Relaxed structures: RuMoCN

In RuMoCN, every Mo atom was replaced by Cr or W. Each began in the structure of RuMoCN, and the atoms and the lattice relaxed within its symmetry.

RuCrCN (P-6m2), held on the lattice of RuMoCN, relaxed in PBEsol (VASP) (doubtful):
{"group": "P-6m2", "cell": {"a": 2.867, "c": 11.093}, "sites": [["C", "2g", 0, 0, 0.1261], ["Cr", "2i", "2/3", "1/3", 0.2505], ["N", "2h", "1/3", "2/3", 0.3518], ["Ru", "1e", "2/3", "1/3", 0], ["Ru", "1f", "2/3", "1/3", 0.5]]}
